Relaxed structures: TaGe2

A uniaxial stress strained TaGe2 along [100]. Positive strain is tensile. The atoms and the rest of the lattice relaxed, so that the only stress is the imposed one.

TaGe2 (I4/mmm), relaxed in rev-vdW-DF2 (CP2K):
{"group": "I4/mmm", "cell": {"a": 3.415, "c": 8.575}, "sites": [["Ge", "4e", 0, 0, 0.3381], ["Ta", "2a", 0, 0, 0]]}

TaGe2 (I4/mmm), +1% uniaxial strain along [100], relaxed in PBEsol (VASP):
{"group": "Immm", "cell": {"a": 3.346, "b": 3.393, "c": 8.433}, "sites": [["Ge", "4i", 0, 0, 0.3361], ["Ta", "2a", 0, 0, 0]]}

TaGe2 (I4/mmm), +1% uniaxial strain along [100], relaxed in LDA (GPAW):
{"group": "Immm", "cell": {"a": 3.321, "b": 3.368, "c": 8.371}, "sites": [["Ge", "4i", 0, 0, 0.3362], ["Ta", "2a", 0, 0, 0]]}

TaGe2 (I4/mmm), +1% uniaxial strain along [100], relaxed in rev-vdW-DF2 (CP2K):
{"group": "Immm", "cell": {"a": 3.4, "b": 3.449, "c": 8.565}, "sites": [["Ge", "4i", 0, 0, 0.3382], ["Ta", "2a", 0, 0, 0]]}

TaGe2 (I4/mmm), +2% uniaxial strain along [100], relaxed in PBEsol (VASP):
{"group": "Immm", "cell": {"a": 3.332, "b": 3.427, "c": 8.423}, "sites": [["Ge", "4i", 0, 0, 0.3362], ["Ta", "2a", 0, 0, 0]]}

TaGe2 (I4/mmm), +2% uniaxial strain along [100], relaxed in LDA (GPAW):
{"group": "Immm", "cell": {"a": 3.307, "b": 3.402, "c": 8.359}, "sites": [["Ge", "4i", 0, 0, 0.3364], ["Ta", "2a", 0, 0, 0]]}

TaGe2 (I4/mmm), +2% uniaxial strain along [100], relaxed in rev-vdW-DF2 (CP2K):
{"group": "Immm", "cell": {"a": 3.385, "b": 3.483, "c": 8.556}, "sites": [["Ge", "4i", 0, 0, 0.3383], ["Ta", "2a", 0, 0, 0]]}

TaGe2 (I4/mmm), +3% uniaxial strain along [100], relaxed in PBEsol (VASP):
{"group": "Immm", "cell": {"a": 3.316, "b": 3.461, "c": 8.413}, "sites": [["Ge", "4i", 0, 0, 0.3364], ["Ta", "2a", 0, 0, 0]]}

TaGe2 (I4/mmm), +3% uniaxial strain along [100], relaxed in LDA (GPAW):
{"group": "Immm", "cell": {"a": 3.291, "b": 3.435, "c": 8.35}, "sites": [["Ge", "4i", 0, 0, 0.3366], ["Ta", "2a", 0, 0, 0]]}

TaGe2 (I4/mmm), +3% uniaxial strain along [100], relaxed in r2SCAN (VASP):
{"group": "Immm", "cell": {"a": 3.34, "b": 3.484, "c": 8.441}, "sites": [["Ge", "4i", 0, 0, 0.3367], ["Ta", "2a", 0, 0, 0]]}

TaGe2 (I4/mmm), +3% uniaxial strain along [100], relaxed in rev-vdW-DF2 (CP2K):
{"group": "Immm", "cell": {"a": 3.369, "b": 3.517, "c": 8.548}, "sites": [["Ge", "4i", 0, 0, 0.3385], ["Ta", "2a", 0, 0, 0]]}

TaGe2 (I4/mmm), +3% uniaxial strain along [100], other dimensions held, relaxed in PBEsol (VASP):
{"group": "Immm", "cell": {"a": 3.36, "b": 3.461, "c": 8.444}, "sites": [["Ge", "4i", 0, 0, 0.3368], ["Ta", "2a", 0, 0, 0]]}

TaGe2 (I4/mmm), +3% uniaxial strain along [100], other dimensions held, relaxed in LDA (GPAW):
{"group": "Immm", "cell": {"a": 3.335, "b": 3.435, "c": 8.381}, "sites": [["Ge", "4i", 0, 0, 0.3369], ["Ta", "2a", 0, 0, 0]]}

TaGe2 (I4/mmm), +3% uniaxial strain along [100], other dimensions held, relaxed in rev-vdW-DF2 (CP2K):
{"group": "Immm", "cell": {"a": 3.415, "b": 3.517, "c": 8.575}, "sites": [["Ge", "4i", 0, 0, 0.3389], ["Ta", "2a", 0, 0, 0]]}
